Relaxed structures: Zn3CdSn2O8

A uniaxial stress strained Zn3CdSn2O8 along [001]. Positive strain is tensile. Indices refer to the conventional cell of the ordered crystal (Pm). The atoms and the rest of the lattice relaxed, so that the only stress is the imposed one.

Zn3CdSn2O8 (Pm), -1.2% uniaxial strain along [001], relaxed in PBEsol:
{"group": "Pm", "cell": {"a": 5.344, "b": 3.288, "c": 9.508, "beta": 90.86}, "sites": [["Cd", "1b", 0.9998, 0.5, 0.6727], ["O", "1a", 0.1702, 0, 0.3832], ["O", "1a", 0.2997, 0, 0.8682], ["O", "1a", 0.7105, 0, 0.1329], ["O", "1a", 0.7603, 0, 0.6414], ["O", "1b", 0.1648, 0.5, 0.1212], ["O", "1b", 0.3725, 0.5, 0.6113], ["O", "1b", 0.6464, 0.5, 0.3742], ["O", "1b", 0.8398, 0.5, 0.8959], ["Sn", "1a", 0.0068, 0, 0.0023], ["Sn", "1a", 0.4978, 0, 0.4918], ["Zn", "1b", 0.0113, 0.5, 0.3214], ["Zn", "1b", 0.492, 0.5, 0.8184], ["Zn", "1b", 0.5279, 0.5, 0.165]]}

Zn3CdSn2O8 (Pm), -2.4% uniaxial strain along [001], relaxed in PBEsol:
{"group": "Pm", "cell": {"a": 5.364, "b": 3.295, "c": 9.392, "beta": 90.9}, "sites": [["Cd", "1b", 0.9992, 0.5, 0.6685], ["O", "1a", 0.1657, 0, 0.3859], ["O", "1a", 0.3039, 0, 0.87], ["O", "1a", 0.7108, 0, 0.1323], ["O", "1a", 0.7599, 0, 0.6418], ["O", "1b", 0.1652, 0.5, 0.1222], ["O", "1b", 0.3729, 0.5, 0.6124], ["O", "1b", 0.6442, 0.5, 0.3736], ["O", "1b", 0.8428, 0.5, 0.8949], ["Sn", "1a", 0.0082, 0, 0.002], ["Sn", "1a", 0.4963, 0, 0.4917], ["Zn", "1b", 0.009, 0.5, 0.3223], ["Zn", "1b", 0.4939, 0.5, 0.8201], ["Zn", "1b", 0.528, 0.5, 0.1622]]}

Zn3CdSn2O8 (Pm), -3.6% uniaxial strain along [001], relaxed in PBEsol:
{"group": "Pm", "cell": {"a": 5.384, "b": 3.302, "c": 9.277, "beta": 90.95}, "sites": [["Cd", "1b", 0.9979, 0.5, 0.6641], ["O", "1a", 0.1606, 0, 0.3886], ["O", "1a", 0.3088, 0, 0.8721], ["O", "1a", 0.7124, 0, 0.1321], ["O", "1a", 0.7584, 0, 0.6426], ["O", "1b", 0.1664, 0.5, 0.1232], ["O", "1b", 0.3723, 0.5, 0.6134], ["O", "1b", 0.6418, 0.5, 0.3731], ["O", "1b", 0.8462, 0.5, 0.8939], ["Sn", "1a", 0.0103, 0, 0.0016], ["Sn", "1a", 0.494, 0, 0.4917], ["Zn", "1b", 0.0061, 0.5, 0.3228], ["Zn", "1b", 0.4962, 0.5, 0.8215], ["Zn", "1b", 0.5287, 0.5, 0.1593]]}

Zn3CdSn2O8 (Pm), -3.6% uniaxial strain along [001], other dimensions held, relaxed in PBEsol:
{"group": "Pm", "cell": {"a": 5.323, "b": 3.28, "c": 9.277, "beta": 90.78}, "sites": [["Cd", "1b", 0.9966, 0.5, 0.6647], ["O", "1a", 0.1582, 0, 0.3886], ["O", "1a", 0.3108, 0, 0.871], ["O", "1a", 0.7154, 0, 0.1345], ["O", "1a", 0.7535, 0, 0.6459], ["O", "1b", 0.168, 0.5, 0.1228], ["O", "1b", 0.3709, 0.5, 0.6122], ["O", "1b", 0.6414, 0.5, 0.3733], ["O", "1b", 0.8465, 0.5, 0.8948], ["Sn", "1a", 0.012, 0, 0.0014], ["Sn", "1a", 0.4935, 0, 0.4912], ["Zn", "1b", 0.0055, 0.5, 0.3211], ["Zn", "1b", 0.4979, 0.5, 0.8192], ["Zn", "1b", 0.5297, 0.5, 0.1594]]}
